Relaxed structures: MgIrRhAl

In MgIrRhAl, a fraction x of the Mg atoms was replaced by Cd. Every composition used one cell of 16 atoms with 4 of these sites, and the atoms and the lattice relaxed.

Mg3CdIr4Rh4Al4 (P-43m), relaxed in PBEsol (VASP):
{"group": "P-43m", "cell": {"a": 6.08}, "sites": [["Al", "1b", 0.5, 0.5, 0.5], ["Al", "3d", 0, 0, 0.5], ["Cd", "1a", 0, 0, 0], ["Ir", "4e", 0.2525, 0.2525, 0.2525], ["Mg", "3c", 0, 0.5, 0.5], ["Rh", "4e", 0.2528, 0.2528, 0.7472]]}

MgCdIr2Rh2Al2 (P-4m2), relaxed in r2SCAN (VASP):
{"group": "P-4m2", "cell": {"a": 4.329, "c": 6.157}, "sites": [["Al", "1b", 0.5, 0.5, 0], ["Al", "1d", 0, 0, 0.5], ["Cd", "1a", 0, 0, 0], ["Ir", "2g", 0, 0.5, 0.7431], ["Mg", "1c", 0.5, 0.5, 0.5], ["Rh", "2g", 0, 0.5, 0.2572]]}

MgCdIr2Rh2Al2 (P-4m2), relaxed in PBEsol (VASP):
{"group": "P-4m2", "cell": {"a": 4.317, "c": 6.136}, "sites": [["Al", "1b", 0.5, 0.5, 0], ["Al", "1d", 0, 0, 0.5], ["Cd", "1a", 0, 0, 0], ["Ir", "2g", 0, 0.5, 0.7442], ["Mg", "1c", 0.5, 0.5, 0.5], ["Rh", "2g", 0, 0.5, 0.2564]]}

MgCd3Ir4Rh4Al4 (P-43m), relaxed in PBEsol (VASP):
{"group": "P-43m", "cell": {"a": 6.15}, "sites": [["Al", "1a", 0, 0, 0], ["Al", "3c", 0, 0.5, 0.5], ["Cd", "3d", 0, 0, 0.5], ["Ir", "4e", 0.2532, 0.2532, 0.7468], ["Mg", "1b", 0.5, 0.5, 0.5], ["Rh", "4e", 0.2535, 0.2535, 0.2535]]}

CdIrRhAl (F-43m), relaxed in PBEsol (VASP):
{"group": "F-43m", "cell": {"a": 6.184}, "sites": [["Al", "4b", 0, 0, 0.5], ["Cd", "4a", 0, 0, 0], ["Ir", "4c", 0.25, 0.25, 0.25], ["Rh", "4d", 0.25, 0.25, 0.75]]}
